Relaxed structures from a DFT study of interstitial C in CdSe (P63mc)

They can include metastable forms and reference structures, such as a clean host or a free molecule. Learned potentials proposed many of the starting structures, and made any amorphous part.

A periodic cell (CCd24Se24, charge +2), relaxed in r2SCAN+rVV10:
49
Lattice="8.6326 0 -7.0431 -4.3163 7.476 -7.0431 4.3163 7.476 7.0431" pbc="T T T"
Cd 4.422 5.044 -10.518
Cd 2.333 8.822 -10.508
Se 4.357 5.075 -7.879
Se 6.475 8.743 -7.872
Se 2.144 8.764 -7.89
Cd 8.599 2.478 -6.998
Cd -2.089 6.257 -6.957
Cd 2.188 6.312 -6.96
Cd 6.536 6.264 -6.971
Cd 4.298 9.929 -6.98
Cd -0.01 9.966 -6.962
Cd 3.941 2.805 -6.759
Cd 6.556 13.138 -6.794
Se 8.767 2.542 -4.383
Se 8.689 10.045 -4.406
Se 4.423 2.532 -4.262
Se -2.08 6.288 -4.337
Se 2.26 6.311 -4.323
Se 6.547 6.271 -4.337
Se 0.103 10 -4.328
Se 4.381 10.056 -4.342
Se 6.57 13.788 -4.317
Cd 6.52 8.772 -3.57
Cd 8.68 5.003 -3.518
Cd 0.089 5.104 -3.472
Cd -2.043 8.769 -3.464
Cd 0.113 12.498 -3.543
Cd 4.412 12.535 -3.454
Cd 2.268 1.248 -3.407
Cd 4.391 5.053 -3.432
Cd 2.261 8.786 -3.42
Se 9.872 8.164 -1.581
Se 8.636 4.966 -0.858
Se 6.553 8.697 -0.902
Se 0.119 12.47 -0.89
Se 2.134 1.263 -0.791
Se -0.008 4.952 -0.842
Se 4.376 4.974 -0.802
Se 4.377 12.531 -0.833
Se 2.237 8.687 -0.741
C 11.072 8.933 -0.687
Cd 0.018 9.97 -0.057
Cd 4.428 10.035 -0.073
Cd 2.175 6.12 0.012
Cd 6.496 6.23 0.09
Cd 2.368 8.852 2.537
Se 4.584 10.116 2.6
Se 2.233 6.255 2.693
Se 6.575 6.285 2.7

A periodic cell (CCd24Se24), relaxed in r2SCAN+rVV10:
49
Lattice="8.6326 0 -7.0431 -4.3163 7.476 -7.0431 4.3163 7.476 7.0431" pbc="T T T"
Cd 4.469 4.996 -10.487
Cd 1.802 8.342 -10.498
Cd 6.216 8.913 -10.52
Se 4.342 4.952 -7.851
Se 6.475 8.629 -7.881
Se 2.152 8.692 -7.924
Cd 8.593 9.939 -7.051
Cd 4.353 9.951 -7.076
Cd 2.167 6.21 -7.006
Cd 0.015 9.954 -6.979
Cd 6.469 13.648 -7.026
Cd 6.481 6.168 -6.894
Se 7.502 2.624 -4.918
Se 4.179 2.472 -4.35
Se 2.29 6.223 -4.372
Se -0.052 9.939 -4.352
Se 4.305 9.889 -4.423
Se 8.59 10.023 -4.405
Se 6.506 13.454 -4.391
Se 6.691 6.213 -4.285
Se -2.132 6.386 -4.339
C 9.076 2.949 -4.073
Cd 9.084 5.078 -3.551
Cd 4.496 4.976 -3.528
Cd 0.054 5.145 -3.528
Cd 2.129 8.716 -3.522
Cd 6.48 8.702 -3.503
Cd 4.311 12.324 -3.458
Cd 0.144 12.43 -3.541
Se 4.343 4.937 -0.884
Se 0.019 5.022 -0.878
Se 8.645 4.965 -0.905
Se 10.696 8.649 -0.942
Se 2.146 8.734 -0.876
Se 6.44 8.705 -0.851
Se -0.006 12.432 -0.891
Se 2.192 1.178 -0.839
Se 4.304 12.449 -0.82
Cd -0.02 2.454 -0.437
Cd 2.212 6.229 -0.039
Cd 6.488 6.201 -0.012
Cd 4.295 9.947 0.048
Cd 8.594 9.931 0.05
Cd 2.117 13.635 0.081
Se 6.588 6.229 2.638
Se 2.472 6.426 2.572
Se 4.308 10.101 2.696
Cd 2.125 8.848 3.465
Cd 6.361 8.691 3.551

A periodic cell (CCd24Se24, atomic moments summing to 1.1 μB), relaxed in r2SCAN+rVV10:
49
Lattice="8.6326 0 -7.0431 -4.3163 7.476 -7.0431 4.3163 7.476 7.0431" pbc="T T T"
Cd 4.423 5.058 -10.503
Cd 1.784 8.542 -10.435
Se 4.329 4.96 -7.867
Se 6.497 8.631 -7.857
Se 2.126 8.692 -7.874
Cd 4.346 9.919 -7.087
Cd 2.147 6.187 -7.024
Cd -0.019 9.968 -6.987
Cd 8.608 9.954 -7.037
Cd 6.466 13.675 -6.988
Cd 6.497 6.154 -6.935
Se 7.785 2.487 -4.908
Se 4.161 2.504 -4.418
Se 2.261 6.229 -4.39
Se -2.131 6.389 -4.372
Se 4.366 9.937 -4.425
Se 0.135 10.001 -4.369
Se 8.605 10.06 -4.399
Se 6.494 13.628 -4.355
Se 6.666 6.182 -4.307
C 9.27 2.85 -3.92
Cd 0.029 5.096 -3.587
Cd 4.453 4.981 -3.544
Cd 2.247 8.706 -3.498
Cd 6.512 8.697 -3.536
Cd -2.091 8.908 -3.457
Cd 4.332 12.394 -3.502
Cd 0.079 12.486 -3.514
Cd 8.915 4.987 -3.368
Se 10.653 8.618 -1.001
Se 2.17 1.208 -0.866
Se 4.325 4.945 -0.898
Se -0.008 4.991 -0.946
Se 2.132 8.694 -0.861
Se 6.414 8.699 -0.886
Se -0.023 12.447 -0.869
Se 4.292 12.441 -0.854
Se 8.604 4.976 -0.76
Cd -0.083 2.427 -0.432
Cd 2.161 6.175 -0.049
Cd 6.425 6.23 0.035
Cd 4.277 9.944 0.016
Cd 8.578 9.92 -0.017
Cd 2.125 13.666 0.042
Se 2.289 6.279 2.583
Se 6.536 6.258 2.671
Se 4.263 10.045 2.657
Cd 2.093 8.747 3.404
Cd 6.359 8.736 3.539

A periodic cell (CCd24Se24, charge -2), relaxed in r2SCAN+rVV10:
49
Lattice="8.6326 0 -7.0431 -4.3163 7.476 -7.0431 4.3163 7.476 7.0431" pbc="T T T"
Cd 4.231 4.986 -10.392
Cd 2.206 8.732 -10.385
Se 6.52 8.594 -8.249
Se 4.149 5.04 -7.758
Se 2.406 8.701 -7.764
Cd 6.434 6.264 -7.098
Cd 4.3 2.543 -7.012
Cd 1.887 6.241 -6.961
Cd 8.475 9.734 -7.007
Cd 4.636 9.861 -7.004
Cd 6.333 13.677 -6.963
C -2.589 8.336 -6.914
Cd -2.078 8.684 -4.765
Se 4.436 2.545 -4.402
Se 6.499 6.306 -4.41
Se 8.587 9.988 -4.361
Se 0.162 10.077 -4.419
Se 8.553 2.544 -4.278
Se 2.093 6.217 -4.303
Se 4.362 10.033 -4.339
Se 6.417 13.728 -4.303
Se -2.191 6.032 -4.172
Cd 4.351 5.033 -3.575
Cd 2.205 1.393 -3.527
Cd 2.217 8.73 -3.475
Cd 10.732 8.721 -3.497
Cd 8.593 4.983 -3.433
Cd 6.469 8.74 -3.423
Cd 4.261 12.515 -3.354
Cd -0.016 4.935 -3.31
Se 3.147 1.144 -1.157
Se 4.322 5.235 -0.923
Se 10.641 8.654 -0.873
Se -0.309 12.218 -0.857
Se 8.519 4.918 -0.777
Se 2.123 8.68 -0.817
Se 6.423 8.793 -0.785
Se -0.071 4.784 -0.694
Se 4.03 12.481 -0.73
Cd 0.017 2.17 0.019
Cd 4.731 2.834 0.005
Cd 2.034 6.163 0.025
Cd 6.48 6.317 0.119
Cd 4.234 10.006 0.07
Cd 1.627 13.635 0.173
Se 2.11 6.236 2.675
Se 6.44 6.296 2.736
Se 4.29 9.948 2.725
Cd 4.281 5.036 3.588

A periodic cell (CCd24Se24, charge -1, atomic moments summing to 0.6 μB), relaxed in r2SCAN+rVV10:
49
Lattice="8.6326 0 -7.0431 -4.3163 7.476 -7.0431 4.3163 7.476 7.0431" pbc="T T T"
Cd 4.244 4.965 -10.421
Cd 2.178 8.709 -10.437
Se 6.539 8.631 -8.259
Se 4.219 5.019 -7.786
Se 2.401 8.636 -7.815
Cd 6.484 6.287 -7.107
Cd 8.503 9.81 -7.059
Cd 4.268 2.533 -6.994
Cd 1.968 6.178 -6.955
Cd 4.614 9.842 -7.024
Cd 6.33 13.631 -6.975
Cd 8.432 2.119 -6.944
Cd 0.552 10.248 -6.926
C -2.626 8.472 -6.783
Cd -2.089 8.757 -4.604
Se 4.382 2.513 -4.372
Se 6.482 6.308 -4.422
Se 4.358 10.007 -4.362
Se 8.586 9.992 -4.405
Se 8.526 2.577 -4.273
Se 2.118 6.203 -4.307
Se 0.186 10.07 -4.343
Se 6.435 13.709 -4.326
Se -2.179 6.092 -4.163
Cd 2.148 1.312 -3.602
Cd 4.362 5.012 -3.555
Cd 10.725 8.721 -3.554
Cd 8.586 5.038 -3.436
Cd 2.251 8.698 -3.436
Cd 6.482 8.745 -3.436
Cd 4.286 12.479 -3.401
Cd 0.007 4.938 -3.33
Se 2.899 1.438 -1.09
Se 4.328 5.125 -0.898
Se 10.555 8.598 -0.925
Se 8.512 4.896 -0.792
Se 2.12 8.635 -0.797
Se 6.398 8.795 -0.799
Se -0.177 12.346 -0.826
Se 4.07 12.513 -0.768
Se -0.078 4.729 -0.718
Cd 2.038 6.096 0.015
Cd 4.204 10.011 0.043
Cd 6.459 6.313 0.068
Cd 1.801 13.685 0.231
Se 2.123 6.224 2.661
Se 6.46 6.258 2.704
Se 4.267 9.967 2.69
Cd 4.287 5.057 3.6

A periodic cell (CCd24Se24, charge +1, atomic moments summing to 0.6 μB), relaxed in r2SCAN+rVV10:
49
Lattice="8.6326 0 -7.0431 -4.3163 7.476 -7.0431 4.3163 7.476 7.0431" pbc="T T T"
Cd 4.423 5.039 -10.499
Cd 6.442 8.927 -10.487
Cd 1.689 8.382 -10.319
Se 4.3 4.974 -7.866
Se 6.482 8.664 -7.862
Se 2.137 8.692 -7.813
Cd 2.124 6.179 -6.976
Cd 4.355 9.941 -7.021
Cd 8.613 9.95 -7.011
Cd -0.013 9.977 -6.954
Cd 6.476 13.662 -7.02
Cd 6.44 6.181 -6.949
Se 7.699 2.458 -5.033
Se 4.312 2.53 -4.418
Se 2.251 6.223 -4.352
Se -2.158 6.408 -4.364
Se 4.339 9.903 -4.38
Se 8.627 10.039 -4.376
Se 6.494 13.586 -4.376
Se 6.641 6.213 -4.322
Se 0.05 9.999 -4.335
C 9.086 2.818 -4.028
Cd -0.003 5.132 -3.579
Cd 4.452 5.021 -3.49
Cd 2.18 8.707 -3.471
Cd 6.522 8.716 -3.491
Cd 4.331 12.354 -3.482
Cd 0.117 12.496 -3.491
Cd 8.869 5.033 -3.417
Se 10.718 8.636 -0.985
Se 2.242 1.181 -0.921
Se 4.331 4.949 -0.864
Se -0.025 5.041 -0.921
Se -0.009 12.439 -0.854
Cd 0.015 2.462 -0.829
Se 8.619 4.962 -0.806
Se 2.144 8.712 -0.833
Se 6.449 8.71 -0.842
Se 4.29 12.44 -0.836
Cd 2.176 6.198 -0.038
Cd 6.451 6.221 0.024
Cd 8.626 9.943 -0.033
Cd 4.297 9.951 0.047
Cd 2.123 13.663 0.055
Se 2.303 6.246 2.594
Se 6.567 6.245 2.659
Se 4.312 10.048 2.71
Cd 2.126 8.711 3.397
Cd 6.478 8.745 3.458

A periodic cell (CCd24Se24, charge +3, atomic moments summing to 0.6 μB), relaxed in r2SCAN+rVV10:
49
Lattice="8.6326 0 -7.0431 -4.3163 7.476 -7.0431 4.3163 7.476 7.0431" pbc="T T T"
C 4.344 7.493 -11.583
Se 2.115 8.72 -7.852
Se 6.477 8.728 -7.87
Se 4.295 4.942 -7.834
Cd 2.145 6.219 -7.104
Cd 6.444 6.232 -7.102
Cd 4.295 9.941 -7.108
Se 8.663 1.927 -4.467
Se 6.458 6.208 -4.458
Se 2.136 6.304 -4.462
Se 4.41 9.977 -4.467
Se 4.191 2.606 -4.443
Se -2.631 6.547 -4.441
Se 8.659 9.809 -4.436
Se 0.211 10.089 -4.44
Se 7.019 14.018 -4.45
Cd 2.143 1.274 -3.485
Cd 4.289 5.075 -3.521
Cd 2.277 8.74 -3.495
Cd 6.474 8.679 -3.498
Cd -1.784 8.953 -3.356
Cd 6.175 1.459 -3.348
Cd 0.458 4.752 -3.313
Cd 8.632 5.489 -3.305
Cd 8.675 12.098 -3.332
Cd 3.885 12.202 -3.314
Se 2.163 1.243 -0.87
Se 4.282 4.979 -0.905
Se 2.157 8.706 -0.884
Se 6.442 8.688 -0.885
Se 10.74 8.702 -0.893
Se -0.014 12.428 -0.868
Se -0.019 4.957 -0.794
Se 8.612 4.986 -0.784
Se 4.286 12.431 -0.785
Cd -0.036 2.429 -0.101
Cd 10.804 6.226 -0.06
Cd 2.116 13.708 -0.065
Cd 4.269 2.521 -0.008
Cd 2.159 6.233 -0.016
Cd 6.401 6.216 -0.015
Cd 4.305 9.905 0.007
Cd 8.586 9.896 -0.017
Cd 0.027 9.954 -0.014
Se 2.207 6.167 2.619
Se 6.521 6.306 2.617
Se 4.289 9.958 2.639
Cd 2.203 8.651 3.53
Cd 4.389 5.063 3.561

A periodic cell (CCd24Se24, charge +2), relaxed in r2SCAN+rVV10:
49
Lattice="8.6326 0 -7.0431 -4.3163 7.476 -7.0431 4.3163 7.476 7.0431" pbc="T T T"
Cd 4.398 4.925 -10.479
Cd 6.422 8.709 -10.517
Cd 1.868 8.445 -10.284
Se 4.297 4.954 -7.85
Se 6.494 8.676 -7.891
Se 2.17 8.692 -7.757
Cd 6.432 6.212 -7.024
Cd 4.379 9.891 -6.976
Cd 8.619 9.927 -6.978
Cd 6.501 13.661 -6.979
Cd 2.144 6.169 -6.931
Cd -0.001 9.971 -6.923
Se 7.728 2.978 -5.184
Se 4.408 2.495 -4.418
Se -2.148 6.233 -4.353
Se 6.49 6.233 -4.365
Se 4.3 9.957 -4.352
Se 2.251 6.241 -4.305
Se -0.041 9.924 -4.306
Se 8.613 9.929 -4.34
Se 6.551 13.635 -4.347
C 8.859 2.197 -4.222
Cd 0.052 5.102 -3.501
Cd 4.362 4.95 -3.422
Cd 2.159 8.729 -3.425
Cd 6.43 8.738 -3.448
Cd 0.095 12.401 -3.424
Cd 4.39 12.403 -3.419
Cd 8.738 5.567 -3.26
Cd 0.109 2.356 -1.154
Se 2.329 1.098 -0.91
Se 10.748 8.644 -0.906
Se -0.014 4.948 -0.812
Se 4.332 4.935 -0.811
Se 8.655 4.925 -0.785
Se 2.158 8.705 -0.784
Se 6.445 8.651 -0.805
Se -0.008 12.407 -0.806
Se 4.342 12.386 -0.782
Cd 2.173 6.194 -0.027
Cd 8.592 9.929 -0.042
Cd 6.478 6.168 0.067
Cd 4.315 9.908 0.117
Cd 2.157 13.583 0.057
Se 2.3 6.186 2.625
Se 6.548 6.134 2.689
Se 4.405 9.984 2.82
Cd 2.159 8.688 3.437
Cd 6.621 8.617 3.46

A periodic cell (CCd24Se24, charge +2), relaxed in r2SCAN+rVV10:
49
Lattice="8.6326 0 -7.0431 -4.3163 7.476 -7.0431 4.3163 7.476 7.0431" pbc="T T T"
Cd 4.409 4.959 -10.498
Cd 6.477 8.703 -10.536
Cd 1.705 8.402 -10.269
Se 4.29 4.984 -7.872
Se 6.496 8.702 -7.918
Se 2.152 8.715 -7.776
Cd 2.128 6.19 -6.962
Cd 6.428 6.236 -7.049
Cd 4.374 9.914 -7.028
Cd 8.627 9.95 -6.999
Cd 6.482 13.684 -6.999
Cd -0.006 10.002 -6.925
Se 7.768 3.068 -5.09
Se 4.389 2.54 -4.444
Se -2.132 6.24 -4.386
Se 6.493 6.28 -4.391
Se 4.29 9.973 -4.403
Se 8.612 9.962 -4.363
Se 6.548 13.65 -4.367
C 8.985 2.245 -4.292
Se 2.249 6.257 -4.338
Se -0.013 9.963 -4.314
Cd 0.064 5.094 -3.533
Cd 2.165 8.739 -3.453
Cd 6.425 8.79 -3.475
Cd 4.374 12.414 -3.474
Cd 4.371 4.998 -3.44
Cd 0.084 12.441 -3.437
Cd 8.732 5.639 -3.255
Cd 0.08 2.384 -1.037
Se 2.317 1.143 -0.929
Se -0.023 4.983 -0.853
Se 10.726 8.663 -0.937
Se 4.32 4.96 -0.83
Se 8.625 4.96 -0.793
Se 2.157 8.727 -0.816
Se 6.439 8.681 -0.836
Se -0.023 12.434 -0.822
Se 4.327 12.416 -0.834
Cd 8.586 9.957 -0.069
Cd 2.162 6.222 -0.047
Cd 2.148 13.621 0.02
Cd 6.451 6.207 0.062
Cd 4.31 9.946 0.076
Se 2.29 6.218 2.603
Se 6.537 6.184 2.682
Se 4.383 10.009 2.76
Cd 2.161 8.721 3.418
Cd 6.581 8.681 3.436

A periodic cell (CCd24Se24, charge +1, atomic moments summing to 0.6 μB), relaxed in r2SCAN+rVV10:
49
Lattice="8.6326 0 -7.0431 -4.3163 7.476 -7.0431 4.3163 7.476 7.0431" pbc="T T T"
Cd 4.407 5.001 -10.516
Se 2.072 8.625 -8.053
Se 6.578 8.651 -7.957
Se 4.312 4.958 -7.88
Cd 4.332 9.909 -7.937
Cd 0 9.937 -7.074
Cd 6.488 13.654 -7.063
Cd 4.297 2.474 -6.998
Cd 8.622 2.482 -6.965
Cd 2.199 6.221 -6.968
Cd 6.452 6.18 -6.99
Cd 8.627 9.971 -6.92
Se 3.497 9.935 -5.059
Se 4.262 2.557 -4.356
Se -2.082 6.214 -4.356
Se 6.456 6.392 -4.359
Se -0.011 9.997 -4.412
Se 6.577 13.684 -4.426
Se 8.611 2.563 -4.296
Se 2.198 6.155 -4.328
Se 8.641 9.974 -4.295
C 4.77 10.277 -3.916
Cd 6.399 1.23 -3.679
Cd 8.621 5.137 -3.558
Cd -2.153 8.718 -3.59
Cd 0.09 12.478 -3.473
Cd 2.169 1.22 -3.446
Cd 0.035 4.911 -3.443
Cd 4.426 5.02 -3.419
Cd 10.783 8.707 -3.417
Cd 6.436 8.857 -3.373
Cd 4.539 12.493 -3.308
Cd 1.732 8.451 -3.248
Se 8.605 5.023 -0.903
Se 2.127 1.227 -0.799
Se 0.002 4.97 -0.799
Se 4.329 4.975 -0.789
Se 6.484 8.636 -0.753
Se 10.785 8.704 -0.78
Se 0.01 12.411 -0.843
Se 2.181 8.727 -0.733
Se 4.33 12.45 -0.71
Cd 2.127 13.688 0.047
Cd 2.159 6.202 0.077
Cd 4.39 9.948 0.11
Cd 6.469 6.156 0.177
Se 2.237 6.238 2.71
Se 4.314 9.916 2.735
Se 6.632 6.183 2.798

A periodic cell (CCd24Se24, charge +1, atomic moments summing to 0.6 μB), relaxed in r2SCAN+rVV10:
49
Lattice="8.6326 0 -7.0431 -4.3163 7.476 -7.0431 4.3163 7.476 7.0431" pbc="T T T"
Cd 2.23 8.648 -10.606
Se 4.28 4.966 -7.983
Se 2.213 8.594 -7.961
Se 6.5 8.679 -7.968
Cd 4.346 2.52 -7.076
Cd 6.387 6.2 -7.059
Cd 8.578 10.046 -7.092
Cd 6.548 13.651 -7.129
Cd 8.61 2.437 -7.007
Cd 2.155 6.139 -6.97
Cd 4.327 9.861 -7.039
Se 0.028 9.917 -4.593
Se -2.138 6.222 -4.464
Se 8.657 9.95 -4.456
Se 6.532 13.659 -4.488
Se 4.371 2.394 -4.45
Se 8.675 2.48 -4.388
Se 6.423 6.181 -4.401
Se 4.342 9.946 -4.409
Se 2.253 6.166 -4.332
Cd 0.02 5 -3.606
Cd 8.588 4.971 -3.557
Cd -2.088 8.71 -3.578
Cd 2.155 8.705 -3.624
Cd 6.512 8.687 -3.6
Cd 8.678 12.44 -3.575
Cd 2.183 1.267 -3.521
Cd 4.45 12.412 -3.486
Cd 4.359 4.827 -3.44
C 4.347 4.433 -1.216
Se 0.029 12.46 -1.055
Se 2.104 8.796 -0.965
Se 2.102 1.199 -0.899
Se -0.116 4.9 -0.942
Se 8.706 4.874 -0.921
Se 10.78 8.688 -0.886
Se 6.491 8.771 -0.941
Se 4.338 12.397 -0.86
Cd 4.341 2.373 -0.245
Cd 2.165 13.644 -0.061
Se 4.318 5.688 -0.001
Cd 4.292 9.905 0.014
Cd 1.522 6.54 0.147
Cd 7.11 6.539 0.197
Se 4.342 9.957 2.634
Se 6.592 6.221 2.726
Se 2.117 6.253 2.678
Cd 4.353 4.907 3.327
Cd 2.18 8.762 3.532

A periodic cell (CCd24Se24, atomic moments summing to 1.1 μB), relaxed in r2SCAN+rVV10:
49
Lattice="8.6326 0 -7.0431 -4.3163 7.476 -7.0431 4.3163 7.476 7.0431" pbc="T T T"
Se 4.053 4.256 -8.444
Se 6.435 8.811 -7.948
Se 2.074 8.852 -7.891
C 4.256 5.65 -7.277
Cd -2.094 6.275 -7.092
Cd 6.473 13.662 -7.066
Cd 8.555 2.579 -7.022
Cd 4.276 10.012 -7.031
Cd 2.222 6.435 -6.874
Cd 6.248 6.4 -6.893
Se 8.627 9.93 -4.491
Se 4.311 2.556 -4.355
Se 8.623 2.569 -4.384
Se -2.1 6.327 -4.443
Se 0.011 10.038 -4.369
Se 4.337 10.037 -4.378
Se 6.449 13.814 -4.43
Se 2.072 6.318 -4.251
Se 6.518 6.321 -4.272
Cd 8.662 12.512 -3.955
Cd 4.308 5.104 -3.588
Cd 2.146 1.304 -3.497
Cd 6.487 1.332 -3.477
Cd 8.677 5.044 -3.476
Cd -2.165 8.802 -3.538
Cd 2.184 8.824 -3.471
Cd 4.359 12.511 -3.475
Cd -0.056 5.032 -3.373
Cd 6.479 8.816 -3.44
Se 2.071 1.305 -0.858
Se 4.186 4.995 -0.911
Se 10.828 8.662 -0.907
Se 0.043 12.482 -0.854
Se 8.578 5.03 -0.84
Se -0.206 5.098 -0.755
Se 6.334 8.64 -0.808
Se 2.194 8.765 -0.839
Se 4.429 12.568 -0.837
Cd -0.004 9.959 -0.081
Cd 4.205 2.552 0.037
Cd 6.345 6.146 0.031
Cd 2.054 6.253 -0.005
Cd 8.603 9.542 0.136
Cd 4.301 10.095 0.057
Se 2.187 6.265 2.647
Se 6.51 6.285 2.679
Se 4.314 10.059 2.697
Cd 4.352 5.052 3.543
Cd 2.162 8.759 3.492

A periodic cell (CCd24Se24, atomic moments summing to 1.2 μB), relaxed in r2SCAN+rVV10:
49
Lattice="8.6326 0 -7.0431 -4.3163 7.476 -7.0431 4.3163 7.476 7.0431" pbc="T T T"
Cd 4.366 5.452 -10.419
Se 6.272 8.63 -8.079
Se 2.061 8.712 -8.02
Se 4.226 5.031 -7.842
Cd 2.029 6.26 -7.052
Cd 8.376 9.824 -7.058
Cd 4.205 9.938 -7.095
Cd 6.471 13.601 -7.061
Cd 6.445 6.212 -7.042
C 8.028 9.705 -4.903
Se 4.367 2.523 -4.57
Se 8.634 2.561 -4.457
Se -2.071 6.351 -4.492
Se 0.03 10.021 -4.478
Se 4.193 9.977 -4.463
Se 6.46 6.213 -4.423
Se 2.144 6.26 -4.419
Se 6.449 13.729 -4.423
Se 9.407 10.408 -3.92
Cd 6.426 8.768 -3.764
Cd 2.31 1.256 -3.585
Cd 6.484 1.295 -3.619
Cd 0.002 4.993 -3.571
Cd 4.301 4.97 -3.599
Cd -2.133 8.829 -3.647
Cd 4.301 12.444 -3.563
Cd 8.637 5.035 -3.531
Cd 2.099 8.722 -3.492
Se 6.412 8.709 -1.077
Se 4.274 4.974 -0.952
Se 2.119 1.205 -0.948
Se -0.056 4.969 -0.932
Se 8.591 4.967 -0.899
Se 2.038 8.743 -0.863
Se -0.045 12.344 -0.924
Se 4.254 12.422 -0.924
Se 10.811 8.639 -0.832
Cd 8.569 9.929 -0.205
Cd 4.25 2.485 -0.068
Cd 2.118 6.226 -0.102
Cd 6.431 6.252 -0.09
Cd 4.276 9.914 -0.079
Cd 2.075 13.647 -0.084
Cd -0.004 2.487 -0.045
Se 2.183 6.194 2.562
Se 6.492 6.259 2.565
Se 4.494 9.992 2.562
Cd 4.355 5.006 3.483
Cd 2.604 8.515 3.626

A periodic cell (CCd24Se24, charge -1, atomic moments summing to 0.5 μB), relaxed in r2SCAN+rVV10:
49
Lattice="8.6326 0 -7.0431 -4.3163 7.476 -7.0431 4.3163 7.476 7.0431" pbc="T T T"
Cd 2.088 8.809 -10.254
C 1.521 9.034 -8.207
Se 4.362 4.866 -8.014
Se 6.653 8.701 -7.991
Cd 6.394 6.247 -7.054
Cd -2.197 6.277 -7.071
Cd 8.476 2.495 -6.961
Se 2.745 8.444 -6.885
Cd 4.773 10.125 -6.872
Cd 2.242 5.852 -6.827
Se -0.112 10.066 -4.564
Se 8.684 9.998 -4.5
Se 4.299 2.52 -4.433
Se -2.146 6.257 -4.423
Se 6.469 6.259 -4.41
Se 6.551 13.882 -4.441
Se 8.552 2.477 -4.343
Se 2.119 6.096 -4.197
Se 4.519 10.144 -4.231
Cd 2.169 8.795 -4.111
Cd 2.126 1.315 -3.583
Cd 8.661 4.991 -3.605
Cd -2.159 8.772 -3.591
Cd 8.616 12.49 -3.62
Cd -0.086 4.904 -3.458
Cd 6.596 8.732 -3.487
Cd 4.456 12.654 -3.476
Cd 4.363 4.963 -3.445
Se 2.192 8.751 -1.251
Se 1.901 1.249 -0.952
Se 8.625 4.978 -0.933
Se 6.465 8.671 -0.857
Se 10.733 8.684 -0.944
Se -0.016 12.463 -0.934
Se -0.066 4.972 -0.822
Se 4.248 5.08 -0.831
Se 4.312 12.517 -0.842
Cd 4.131 2.481 -0.23
Cd 4.247 9.946 -0.163
Cd 2.082 6.375 -0.129
Cd 0.184 9.957 -0.112
Cd 6.463 6.171 0.034
Cd 10.775 6.217 -0.026
Cd 8.616 9.896 0.008
Se 2.153 6.273 2.546
Se 4.278 9.972 2.507
Se 6.522 6.262 2.669
Cd 4.321 5.022 3.451
Cd 2.173 8.733 3.471

A periodic cell (CCd24Se24, charge -1, atomic moments summing to 0.6 μB), relaxed in r2SCAN+rVV10:
49
Lattice="8.6326 0 -7.0431 -4.3163 7.476 -7.0431 4.3163 7.476 7.0431" pbc="T T T"
Cd 4.386 5.02 -10.594
Cd 6.406 8.763 -10.585
Se 4.204 4.924 -7.956
Se 2.062 8.739 -7.92
Se 6.39 8.657 -7.936
Cd 8.533 2.417 -7.057
Cd 2.092 6.236 -7.059
Cd 4.26 9.973 -7.081
Cd 6.332 6.162 -7.009
Cd 8.54 9.881 -7.003
Se 4.244 2.473 -4.41
Se 8.614 2.607 -4.41
Se 6.463 6.114 -4.379
Se 2.194 6.176 -4.426
Se -2.111 6.273 -4.41
Se -0.005 9.885 -4.444
Se 4.332 9.946 -4.429
Se 8.451 10.005 -4.372
Se 6.601 13.804 -4.449
Cd 10.524 8.569 -3.676
Cd 0.025 4.968 -3.571
Cd 8.945 5.204 -3.634
Cd 2.172 8.664 -3.604
Cd 6.469 1.337 -3.529
Cd 6.394 8.576 -3.496
Cd 4.622 12.394 -3.472
Cd 4.32 4.926 -3.425
Cd 0.488 12.158 -3.224
Se 8.5 4.958 -0.964
Se 10.698 8.672 -0.985
Se 2.092 8.808 -0.975
Se 2.089 1.219 -0.916
Se -0.191 4.899 -0.949
Se 4.016 5.086 -0.825
Se 6.392 8.619 -0.843
Se 4.289 12.386 -0.85
Se -0.053 12.414 -0.694
Cd 4.204 2.587 -0.062
Cd 10.623 6.204 -0.054
Cd 8.564 9.893 -0.02
Cd 2.152 13.699 -0.004
Cd 6.293 6.101 0.061
Cd 1.64 6.44 0.13
Cd 4.268 9.886 0.082
C 1.659 6.509 2.336
Se 3.562 6.494 2.474
Se 6.816 6.138 2.67
Se 4.199 9.959 2.702
Cd 6.376 8.635 3.456

A periodic cell (CCd24Se24, atomic moments summing to 1.1 μB), relaxed in r2SCAN+rVV10:
49
Lattice="8.6326 0 -7.0431 -4.3163 7.476 -7.0431 4.3163 7.476 7.0431" pbc="T T T"
Cd 4.309 5.037 -10.624
C 1.555 9.027 -8.372
Se 4.363 4.904 -7.981
Se 6.609 8.712 -7.985
Se 2.73 8.417 -7.138
Cd 8.549 2.504 -6.968
Cd 6.437 6.243 -7.047
Cd 2.187 5.8 -6.856
Cd 4.738 10.175 -6.909
Se -0.022 10.02 -4.59
Se 4.195 2.579 -4.498
Se -2.144 6.267 -4.405
Se 6.489 6.267 -4.41
Se 8.664 10.013 -4.442
Se 6.51 13.843 -4.411
Se 8.573 2.484 -4.342
Se 2.14 6.19 -4.266
Se 4.432 10.075 -4.301
Cd 2.161 8.795 -3.768
Cd 8.663 4.998 -3.587
Cd -2.122 8.783 -3.593
Cd 6.3 1.388 -3.463
Cd -0.044 4.962 -3.476
Cd 4.367 5.007 -3.489
Cd 6.553 8.741 -3.5
Cd 4.408 12.581 -3.493
Se 2.168 8.719 -1.059
Se 1.988 1.226 -0.92
Se 8.629 5.029 -0.924
Se 4.291 5.059 -0.87
Se 6.458 8.69 -0.874
Se 10.792 8.693 -0.922
Se -0.018 12.452 -0.927
Se 4.277 12.463 -0.861
Se -0.043 4.973 -0.845
Cd 4.177 2.503 -0.252
Cd 2.111 6.279 -0.06
Cd 4.269 9.934 -0.076
Cd 8.641 9.899 -0.067
Cd 6.468 6.21 0.044
Cd 10.792 6.229 -0.005
Cd 0.11 9.969 -0.042
Cd 2.111 13.713 0.001
Se 2.173 6.259 2.59
Se 4.283 9.998 2.571
Se 6.507 6.25 2.67
Cd 4.329 4.983 3.461
Cd 2.169 8.737 3.484
Cd 6.421 8.756 3.487
